Crystal record: HfMo4Se9Te (P3m1)

This crystal was derived from HfPt4Se9Te (P3m1; itself made from PtSe2 by substitution) by replacing Pt by Mo.

We optimised the atoms and lattice with plane-wave r2SCAN+rVV10 in our DFT code, keeping the symmetry. We then ran the hybrid HSE06 (our DFT code) on the result. For comparison we relaxed it with rVV10 (our DFT code).

Computing times, on virtual CPUs of a shared AMD EPYC server
Method | k-points | One run
r2SCAN+rVV10 (our DFT code) | 9×9×1 | 56 s on 2 CPUs
rVV10 (our DFT code) | 9×9×1 | 52 s on 1 CPU
r2SCAN (our DFT code) | 9×9×1 | 68 s on 1 CPU
HSE06 (our DFT code) | 9×9×1 | 92 s on 8 CPUs
One run is the wall time to compute the 15-atom cell from scratch, at fixed geometry with those k-points, plus any analysis of its bands, orbitals and charges, which differs between methods.

The cell's proportions changed by 29% as it relaxed. A machine-learned potential finds that this structure, once disturbed, distorts and gains at least 113 meV per atom. HSE06 tends to make a metal's bands too wide and its moments too large, so a GGA is often nearer to measurement. The density of states is a broadened average over interpolated bands, and can be 20% or more from the value at the Fermi level itself.

The crystal is trigonal (P3m1). Its primitive cell in POSCAR format:
HfMo4Se9Te
1.0
1.715 -2.9705 0
1.715 2.9705 0
0 0 31.8793
Se Te Hf Mo
9 1 1 4
Direct
0.6667 0.3333 0.1481
0.3333 0.6667 0.0546
0.6667 0.3333 0.3432
0.3333 0.6667 0.2496
0.6667 0.3333 0.5386
0.3333 0.6667 0.4447
0.6667 0.3333 0.7577
0.6667 0.3333 0.9531
0.3333 0.6667 0.8593
0.3333 0.6667 0.6551
0 0 0.5908
0 0 0.0039
0 0 0.1989
0 0 0.394
0 0 0.8085

Property | Method and value
Formation energy (eV/atom) | r2SCAN+rVV10 gives −0.578, rVV10 gives −0.439
Volume per atom (Å³) | r2SCAN+rVV10 gives 21.65, rVV10 gives 22.35
Bulk modulus (GPa) | rVV10 gives 43
Density of states within 0.4 eV of E_F (states/eV per atom) | r2SCAN+rVV10 gives 0.57, HSE06 gives 0.41, rVV10 gives 0.66

It has no band gap in r2SCAN+rVV10, and the states at the Fermi level are mainly Mo d and Se p. It has none in HSE06 either. LDA in the program VASP disagrees on the volume per atom, giving 20.03 Å³. The tight-binding model GFN1-xTB has no result, as it relaxes the crystal to another structure.

At 0 K, r2SCAN+rVV10 finds no imaginary vibration at the zone centre.